Relaxed structures: ErCoGa5

One point defect at a time was put into ErCoGa5: Co vacancy; Ga vacancy (12-fold site). The perfect cell has 28 atoms. Its lattice was held, and the atoms relaxed.

ErCoGa5 (P4/mmm), spin-polarized, relaxed in PBEsol:
{"group": "P4/mmm", "cell": {"a": 4.135, "c": 6.688}, "sites": [["Co", "1b", 0, 0, 0.5], ["Er", "1a", 0, 0, 0], ["Ga", "1c", 0.5, 0.5, 0], ["Ga", "4i", 0, 0.5, 0.3079]]}

A neutral Co vacancy in ErCoGa5 (P4/mmm), 28-atom cell, spin-polarized, relaxed in PBEsol:
{"group": "I4/mmm", "cell": {"a": 8.27, "c": 13.376}, "sites": [["Co", "2b", 0, 0, 0.5], ["Co", "4c", 0, 0.5, 0], ["Er", "4d", 0, 0.5, 0.25], ["Er", "4e", 0, 0, 0.2506], ["Ga", "8f", 0.25, 0.25, 0.25], ["Ga", "16n", 0, 0.2452, 0.0953], ["Ga", "16n", 0, 0.25, 0.4035]]}

A neutral Ga vacancy (12-fold site) in ErCoGa5 (P4/mmm), 28-atom cell, spin-polarized, relaxed in PBEsol:
{"group": "I4/mmm", "cell": {"a": 8.27, "c": 13.376}, "sites": [["Co", "8f", 0.25, 0.25, 0.25], ["Er", "8h", 0.2478, 0.2478, 0.5], ["Ga", "2a", 0, 0, 0], ["Ga", "4c", 0, 0.5, 0], ["Ga", "16n", 0, 0.2457, 0.3454], ["Ga", "16n", 0, 0.2504, 0.1532]]}
